Relaxed structures: Ga3BN3P

Hydrostatic pressure was applied to Ga3BN3P. The atoms and the lattice relaxed at each pressure.

Ga3BN3P (Cm), unstable to distortion according to a learned potential, relaxed in r2SCAN (VASP):
{"group": "Cm", "cell": {"a": 11.879, "b": 3.205, "c": 5.607, "beta": 117.26}, "sites": [["B", "2a", 0.2621, 0, 0.5835], ["Ga", "2a", 0.0113, 0.5, 0.181], ["Ga", "2a", 0.2659, 0.5, 0.1241], ["Ga", "2a", 0.4742, 0.5, 0.6458], ["N", "2a", 0.2053, 0.5, 0.393], ["N", "2a", 0.4077, 0, 0.7367], ["N", "2a", 0.4478, 0.5, 0.2723], ["P", "2a", 0.1856, 0, 0.8237]]}

Ga3BN3P (Cm), unstable to distortion according to a learned potential, relaxed in PBEsol (VASP):
{"group": "Cm", "cell": {"a": 11.905, "b": 3.169, "c": 5.604, "beta": 117.41}, "sites": [["B", "2a", 0.261, 0, 0.579], ["Ga", "2a", 0.0109, 0.5, 0.1792], ["Ga", "2a", 0.2671, 0.5, 0.1272], ["Ga", "2a", 0.4746, 0.5, 0.6477], ["N", "2a", 0.206, 0.5, 0.3947], ["N", "2a", 0.4071, 0, 0.7372], ["N", "2a", 0.4481, 0.5, 0.2739], ["P", "2a", 0.1853, 0, 0.8211]]}

Ga3BN3P (Cm), unstable to distortion according to a learned potential, relaxed in BEEF-vdW (VASP):
{"group": "Cm", "cell": {"a": 12.003, "b": 3.24, "c": 5.682, "beta": 117.08}, "sites": [["B", "2a", 0.2629, 0, 0.5846], ["Ga", "2a", 0.0121, 0.5, 0.1855], ["Ga", "2a", 0.2653, 0.5, 0.1229], ["Ga", "2a", 0.4742, 0.5, 0.6459], ["N", "2a", 0.2058, 0.5, 0.3939], ["N", "2a", 0.4065, 0, 0.733], ["N", "2a", 0.4473, 0.5, 0.2723], ["P", "2a", 0.1858, 0, 0.822]]}

Ga3BN3P (Cm), at 3 GPa, relaxed in r2SCAN (VASP):
{"group": "Cm", "cell": {"a": 11.832, "b": 3.181, "c": 5.572, "beta": 117.39}, "sites": [["B", "2a", 0.2615, 0, 0.5824], ["Ga", "2a", 0.0111, 0.5, 0.1787], ["Ga", "2a", 0.2663, 0.5, 0.1249], ["Ga", "2a", 0.4744, 0.5, 0.6464], ["N", "2a", 0.2054, 0.5, 0.3934], ["N", "2a", 0.4079, 0, 0.7385], ["N", "2a", 0.4481, 0.5, 0.2725], ["P", "2a", 0.1854, 0, 0.8232]]}

Ga3BN3P (Cm), at 3 GPa, relaxed in PBEsol (VASP):
{"group": "Cm", "cell": {"a": 11.855, "b": 3.145, "c": 5.569, "beta": 117.51}, "sites": [["B", "2a", 0.2603, 0, 0.578], ["Ga", "2a", 0.0108, 0.5, 0.177], ["Ga", "2a", 0.2675, 0.5, 0.128], ["Ga", "2a", 0.4747, 0.5, 0.6483], ["N", "2a", 0.206, 0.5, 0.395], ["N", "2a", 0.4072, 0, 0.7389], ["N", "2a", 0.4485, 0.5, 0.2743], ["P", "2a", 0.185, 0, 0.8207]]}

Ga3BN3P (Cm), at 3 GPa, relaxed in BEEF-vdW (VASP):
{"group": "Cm", "cell": {"a": 11.948, "b": 3.211, "c": 5.641, "beta": 117.24}, "sites": [["B", "2a", 0.2622, 0, 0.5834], ["Ga", "2a", 0.0117, 0.5, 0.1822], ["Ga", "2a", 0.2658, 0.5, 0.1238], ["Ga", "2a", 0.4744, 0.5, 0.6464], ["N", "2a", 0.2059, 0.5, 0.3946], ["N", "2a", 0.4069, 0, 0.7357], ["N", "2a", 0.4477, 0.5, 0.2725], ["P", "2a", 0.1855, 0, 0.8214]]}

Ga3BN3P (Cm), at 6 GPa, relaxed in r2SCAN (VASP):
{"group": "Cm", "cell": {"a": 11.788, "b": 3.158, "c": 5.541, "beta": 117.48}, "sites": [["B", "2a", 0.2608, 0, 0.5812], ["Ga", "2a", 0.0109, 0.5, 0.1767], ["Ga", "2a", 0.2668, 0.5, 0.1257], ["Ga", "2a", 0.4746, 0.5, 0.6472], ["N", "2a", 0.2053, 0.5, 0.3937], ["N", "2a", 0.4079, 0, 0.7398], ["N", "2a", 0.4485, 0.5, 0.2728], ["P", "2a", 0.1852, 0, 0.8228]]}

Ga3BN3P (Cm), at 6 GPa, relaxed in PBEsol (VASP):
{"group": "Cm", "cell": {"a": 11.809, "b": 3.122, "c": 5.537, "beta": 117.59}, "sites": [["B", "2a", 0.2597, 0, 0.5769], ["Ga", "2a", 0.0108, 0.5, 0.1752], ["Ga", "2a", 0.268, 0.5, 0.1288], ["Ga", "2a", 0.4749, 0.5, 0.6489], ["N", "2a", 0.2059, 0.5, 0.3951], ["N", "2a", 0.4071, 0, 0.7403], ["N", "2a", 0.4488, 0.5, 0.2746], ["P", "2a", 0.1848, 0, 0.8202]]}

Ga3BN3P (Cm), at 6 GPa, relaxed in BEEF-vdW (VASP):
{"group": "Cm", "cell": {"a": 11.897, "b": 3.185, "c": 5.603, "beta": 117.37}, "sites": [["B", "2a", 0.2615, 0, 0.5825], ["Ga", "2a", 0.0113, 0.5, 0.1788], ["Ga", "2a", 0.2662, 0.5, 0.1248], ["Ga", "2a", 0.4746, 0.5, 0.6468], ["N", "2a", 0.206, 0.5, 0.3953], ["N", "2a", 0.4071, 0, 0.7379], ["N", "2a", 0.4481, 0.5, 0.2727], ["P", "2a", 0.1853, 0, 0.8212]]}

Ga3BN3P (Cm), at 9 GPa, relaxed in r2SCAN (VASP):
{"group": "Cm", "cell": {"a": 11.745, "b": 3.138, "c": 5.512, "beta": 117.53}, "sites": [["B", "2a", 0.2602, 0, 0.5802], ["Ga", "2a", 0.0109, 0.5, 0.175], ["Ga", "2a", 0.2672, 0.5, 0.1264], ["Ga", "2a", 0.4747, 0.5, 0.6478], ["N", "2a", 0.2053, 0.5, 0.394], ["N", "2a", 0.4078, 0, 0.7409], ["N", "2a", 0.4489, 0.5, 0.2732], ["P", "2a", 0.185, 0, 0.8226]]}

Ga3BN3P (Cm), at 9 GPa, relaxed in PBEsol (VASP):
{"group": "Cm", "cell": {"a": 11.765, "b": 3.101, "c": 5.508, "beta": 117.65}, "sites": [["B", "2a", 0.2591, 0, 0.5759], ["Ga", "2a", 0.0109, 0.5, 0.1738], ["Ga", "2a", 0.2684, 0.5, 0.1295], ["Ga", "2a", 0.475, 0.5, 0.6495], ["N", "2a", 0.2058, 0.5, 0.3952], ["N", "2a", 0.407, 0, 0.7413], ["N", "2a", 0.4492, 0.5, 0.2751], ["P", "2a", 0.1846, 0, 0.8197]]}

Ga3BN3P (Cm), at 9 GPa, relaxed in BEEF-vdW (VASP):
{"group": "Cm", "cell": {"a": 11.849, "b": 3.161, "c": 5.57, "beta": 117.46}, "sites": [["B", "2a", 0.2608, 0, 0.5815], ["Ga", "2a", 0.0111, 0.5, 0.1764], ["Ga", "2a", 0.2667, 0.5, 0.1258], ["Ga", "2a", 0.4747, 0.5, 0.6473], ["N", "2a", 0.206, 0.5, 0.3958], ["N", "2a", 0.4071, 0, 0.7394], ["N", "2a", 0.4485, 0.5, 0.2729], ["P", "2a", 0.185, 0, 0.8209]]}
